Relaxed structures: FePtNi

Films of FePtNi were cut with (001) or (100) faces. Each has the bulk's composition, and bare surfaces. Indices refer to the conventional cell of the ordered crystal (C2). The in-plane lattice was held at the bulk's, and all atoms relaxed.

FePtNi (C2), spin-polarized, relaxed in PBEsol:
{"group": "C2", "cell": {"a": 4.513, "b": 7.778, "c": 4.543, "beta": 110.51}, "sites": [["Fe", "2a", 0, 0.0006, 0], ["Fe", "2b", 0, 0.1832, 0.5], ["Ni", "2a", 0, 0.331, 0], ["Ni", "2b", 0, 0.5081, 0.5], ["Pt", "2a", 0, 0.6611, 0], ["Pt", "2b", 0, 0.8498, 0.5]]}

The (001) surface of FePtNi (C2), 10.6 Å film, spin-polarized, relaxed in r2SCAN:
15
Lattice="4.5354 0.0012 0 -2.2502 3.9378 0 0 0 21.5107" pbc="T T F"
Fe 0.753 1.378 6.429
Pt -1.523 2.707 6.461
Ni 3.046 0.111 6.572
Ni 0.136 0.078 8.588
Fe 2.467 1.352 8.587
Pt 0.209 2.647 8.613
Pt 1.571 0.17 10.755
Ni -0.655 1.462 10.755
Fe 1.614 2.778 10.755
Pt 3.281 0.125 12.898
Ni 0.939 1.462 12.923
Fe -1.26 2.745 12.924
Ni 0.105 2.857 14.939
Pt 2.368 1.598 15.049
Fe 0.116 0.281 15.082

The (001) surface of FePtNi (C2), 10.6 Å film, spin-polarized, relaxed in PBEsol:
15
Lattice="4.4963 0.0001 0 -2.2317 3.9033 0 0 0 21.5107" pbc="T T F"
Fe 0.767 1.357 6.505
Pt -1.49 2.672 6.502
Ni 3.038 0.101 6.59
Ni 0.128 0.082 8.618
Fe 2.429 1.351 8.607
Pt 0.194 2.64 8.635
Pt 1.547 0.175 10.755
Ni -0.669 1.46 10.755
Fe 1.597 2.754 10.755
Pt 3.231 0.125 12.875
Ni 0.923 1.453 12.892
Fe -1.268 2.728 12.904
Ni 0.119 2.82 14.92
Fe 0.133 0.265 15.006
Pt 2.368 1.572 15.009

The (100) surface of FePtNi (C2), 8.5 Å film, spin-polarized, relaxed in r2SCAN:
24
Lattice="4.6024 0 0 0 7.8449 0 0 0 19.3399" pbc="T T F"
Pt 3.066 2.754 6.439
Ni 3.059 0.075 6.516
Pt 0.772 1.226 6.456
Ni 0.805 6.492 6.515
Fe 0.761 3.902 6.571
Fe 3.102 5.4 6.569
Fe 3.914 1.472 8.541
Ni 1.575 2.592 8.567
Ni 3.867 3.993 8.563
Pt 1.567 5.176 8.645
Fe 1.6 7.834 8.574
Pt 3.879 6.683 8.65
Pt 2.437 1.253 10.695
Pt 0.125 2.761 10.69
Ni 0.137 0.071 10.777
Fe 2.404 3.912 10.765
Fe 0.09 5.394 10.799
Ni 2.43 6.515 10.773
Fe 0.902 1.478 12.771
Ni 3.199 2.569 12.825
Ni 0.945 3.998 12.824
Fe 3.243 7.825 12.769
Pt 3.232 5.149 12.884
Pt 0.938 6.677 12.901

The (100) surface of FePtNi (C2), 8.5 Å film, spin-polarized, relaxed in PBEsol:
24
Lattice="4.5434 0 0 0 7.7782 0 0 0 19.3399" pbc="T T F"
Ni 3.033 0.06 6.546
Pt 0.782 1.24 6.469
Pt 3.051 2.709 6.473
Fe 0.77 3.909 6.579
Fe 3.085 5.311 6.581
Ni 0.812 6.471 6.563
Fe 1.583 0.011 8.585
Fe 3.875 1.428 8.557
Ni 1.569 2.58 8.577
Ni 3.829 3.947 8.579
Pt 1.558 5.143 8.652
Pt 3.837 6.609 8.654
Pt 2.395 1.253 10.688
Pt 0.116 2.72 10.685
Ni 0.124 0.058 10.761
Fe 2.37 3.9 10.755
Fe 0.078 5.317 10.783
Ni 2.384 6.469 10.762
Fe 3.182 0.019 12.76
Fe 0.868 1.422 12.759
Ni 3.141 2.582 12.776
Ni 0.92 3.949 12.794
Pt 3.171 5.13 12.871
Pt 0.902 6.598 12.867
